Relaxed structures: Sc3InAl2N6

One point defect at a time was put into Sc3InAl2N6: Sc-on-In antisite; N interstitial. The perfect cell has 48 atoms. Its lattice was held, and the atoms relaxed.

Sc3InAl2N6 (Pmmm), relaxed in PBEsol:
{"group": "Pmmm", "cell": {"a": 3.075, "b": 4.415, "c": 9.313}, "sites": [["Al", "2t", 0.5, 0.5, 0.1597], ["In", "1h", 0.5, 0.5, 0.5], ["N", "1d", 0.5, 0, 0.5], ["N", "1e", 0, 0.5, 0], ["N", "2r", 0, 0.5, 0.3081], ["N", "2s", 0.5, 0, 0.1638], ["Sc", "1a", 0, 0, 0], ["Sc", "2q", 0, 0, 0.3258]]}

A neutral Sc-on-In antisite in Sc3InAl2N6 (Pmmm), 48-atom cell, relaxed in PBEsol:
{"group": "Fmmm", "cell": {"a": 8.831, "b": 12.302, "c": 18.627}, "sites": [["Al", "8i", 0, 0, 0.1706], ["Al", "8i", 0, 0, 0.3313], ["Al", "16m", 0, 0.2481, 0.3304], ["In", "4a", 0, 0, 0], ["In", "8h", 0, 0.2476, 0.5], ["N", "8e", 0.25, 0.25, 0], ["N", "8g", 0.2432, 0, 0.5], ["N", "16j", 0.25, 0.25, 0.1678], ["N", "16m", 0, 0.1226, 0.4067], ["N", "16m", 0, 0.1251, 0.251], ["N", "16m", 0, 0.1251, 0.0959], ["N", "16n", 0.2491, 0, 0.1681], ["Sc", "4b", 0, 0, 0.5], ["Sc", "16k", 0.25, 0.1249, 0.25], ["Sc", "32p", 0.249, 0.125, 0.0868]]}

A neutral Sc-on-In antisite in Sc3InAl2N6 (Pmmm), 48-atom cell, relaxed in r2SCAN:
{"group": "Fmmm", "cell": {"a": 8.858, "b": 12.344, "c": 18.701}, "sites": [["Al", "8i", 0, 0, 0.1704], ["Al", "8i", 0, 0, 0.3314], ["Al", "16m", 0, 0.2481, 0.3305], ["In", "4a", 0, 0, 0], ["In", "8h", 0, 0.2478, 0.5], ["N", "8e", 0.25, 0.25, 0], ["N", "8g", 0.2443, 0, 0.5], ["N", "16j", 0.25, 0.25, 0.1678], ["N", "16m", 0, 0.1228, 0.4066], ["N", "16m", 0, 0.125, 0.2511], ["N", "16m", 0, 0.1252, 0.0959], ["N", "16n", 0.2486, 0, 0.1681], ["Sc", "4b", 0, 0, 0.5], ["Sc", "16k", 0.25, 0.1249, 0.25], ["Sc", "32p", 0.2489, 0.125, 0.0871]]}

A neutral N interstitial in Sc3InAl2N6 (Pmmm), 48-atom cell, spin-polarized, relaxed in PBEsol:
49
Lattice="-6.151 4.4153 0 6.151 4.4153 0 0 -4.4153 -9.3133" pbc="T T T"
N 3.075 2.207 -9.294
Al 1.383 -2.199 -7.939
Al -1.383 2.216 -7.939
Al -1.555 -2.202 -7.834
N -4.619 -0.022 -7.796
N -1.532 -0.022 -7.796
N 1.532 0.009 -7.797
N 4.619 0.009 -7.797
Al 1.555 2.213 -7.834
N -3.075 2.204 -7.029
N 0.014 -2.209 -6.468
N -0.014 2.206 -6.468
N 3.075 2.206 -6.448
Sc -3.075 -0.019 -6.283
Sc 0 0.001 -6.272
Sc 3.075 0.019 -6.283
Sc 0 4.416 -6.272
N -3.075 2.207 -5.704
N -1.52 -0.039 -4.652
N 1.52 0.038 -4.651
In 1.566 2.207 -4.668
In 4.585 2.207 -4.668
N 1.52 4.377 -4.652
N -1.52 4.453 -4.651
In -4.772 2.208 -4.5
In -1.379 2.208 -4.5
Sc 3.075 4.443 -3.05
Sc 0 0 -3.016
Sc -3.075 4.388 -3.049
Sc 0 4.415 -3.016
N 3.075 2.207 -2.927
N -3.075 2.207 -2.813
N 0.004 2.207 -2.808
N -0.004 6.623 -2.808
Al -1.567 2.21 -1.451
Al 1.588 2.211 -1.539
N -4.613 4.405 -1.53
N -1.538 4.405 -1.53
N 1.538 4.422 -1.53
N 4.613 4.422 -1.53
Al -1.588 6.626 -1.539
Al 1.567 6.625 -1.451
N 3.075 2.208 -0.197
Sc 0.001 0.002 -0.018
N -0.023 2.208 0
Sc -0.001 4.417 -0.018
Sc 3.075 4.383 -0.006
Sc -3.075 4.451 -0.004
N 0.023 6.623 0
